Computed properties of NbReS3Te (P3m1)

NbReS3Te was derived from MoReS3Te (P3m1; itself made from MoS2 by substitution) by replacing Mo by V, then replacing V by Nb.

Method
We optimised the atoms and lattice with plane-wave PBE+D3(BJ) in VASP, keeping the symmetry. We then ran r2SCAN (VASP) on the result.

Computing times, on virtual CPUs of a shared server
Method | k-points | One run
PBE+D3(BJ) (VASP) | 12×12×3 | 2 min on 2 CPUs
r2SCAN (VASP) | 12×12×3 | 9.9 min on 1 CPU
One run is the wall time to compute the 6-atom cell from scratch, at fixed geometry with those k-points, plus any analysis of its bands, orbitals and charges, which differs between methods.

A machine-learned potential finds that this structure, once disturbed, distorts and gains at least 22 meV per atom. The density of states is a broadened average over interpolated bands, and can be 20% or more from the value at the Fermi level itself. The formation energy's elemental references include the S8 molecule.

Properties
Property | PBE+D3(BJ) | r2SCAN
Formation energy (eV/atom) | −0.554 | n/a
Volume per atom (Å³) | 19.65 | n/a
Density of states at E_F (states/eV per atom) | 0.96 | 0.88

It has no band gap in PBE+D3(BJ), and the states at the Fermi level are mainly Nb d and Re d.

Structure
The crystal is trigonal (P3m1). Its primitive cell in fractional coordinates:
a, b, c = 3.347, 3.347, 12.152 Å; α, β, γ = 90°, 90°, 120°
S 0 0 0.6063
S 0.6667 0.3333 0.3754
S 0.6667 0.3333 0.1391
Nb 0.6667 0.3333 0.7286
Te 0 0 0.8932
Re 0 0 0.2574